Magnetic moments of Cr9FeSi6 (I4/m)

The starting structure is that of Cr9FeB6 (I4/m), with B replaced by Si.

VASP relaxed the atoms and the lattice in PBE, with PBE PAW potentials (Si, Cr_pv, Fe_pv), a 520 eV cutoff, Gaussian smearing of 0.1 eV and 6×6×6 k-points along the computed cell's own vectors. The spins are collinear and spin–orbit coupling is left out, so no moment has an orbital part. An atom's moment is the part within a sphere round it, so the atoms' moments needn't add up to the cell's. In a test, such moments on V to Ni lay typically 0.2 to 0.4 μB from measured ordered moments. In a test, a search of spin orders like the one below ended with antiparallel spins for three in four known antiferromagnets, and with parallel ones for seven in eight ferromagnets.

Computing times, on virtual CPUs of a shared server
Method | k-points | Work | Runs | Total CPU time
PBE (VASP) | 6×6×6 | 1 cell of 16 atoms, relaxed | 8 | 5.9 h
A total includes any relaxation, mostly from another method's geometry, and further runs for band edges, spin states, other properties or references, whose cells and meshes can differ.

The PBE formation energy is against the pure elements, each relaxed by the same method, and has no fitted corrections. In a test on known compounds, such values lay typically 0.05 eV per atom from measured enthalpies, and over 0.18 in one case of ten. It doesn't show whether the crystal is stable against other compounds.

Property | Method and value
Net spin moment of the 16-atom cell | PBE gives 10.40 μB
Formation energy | PBE gives −0.168 eV/atom
Volume | PBE gives 12.14 Å³ per atom

In PBE the state given has parallel spins, and no gap or one of under 0.1 eV. Its spins started with sizes of 3 μB on Cr and 3 μB on Fe. The crystal was first relaxed from a start with parallel spins, and two other patterns of signs were then tried at that geometry. The first state is the one given. The nearest other had antiparallel spins that don't cancel, with a net moment of 0.29 μB for this cell, and lay 9 meV per atom of Cr or Fe above it. So small a difference leaves the true order open. The relaxation kept the symmetry of the atoms and their starting spins. Any distortions of under 0.02 Å were then averaged out.

The crystal is tetragonal, I4/m (No. 87), with a = 5.968 Å, c = 10.902 Å. These and the sites are of the conventional cell, and the computed one has 16 atoms.

Element | Site | Position | Spin moment in PBE (μB)
Si | 8h | 0.1357, 0.3560, 0 | −0.04
Si | 4e | 0, 0, 0.2466 | −0.05
Cr | 16i | 0.3442, 0.1625, 0.1543 | 1.06
Cr | 2b | 0, 0, 1/2 | 0.74
Fe | 2a | 0, 0, 0 | 1.26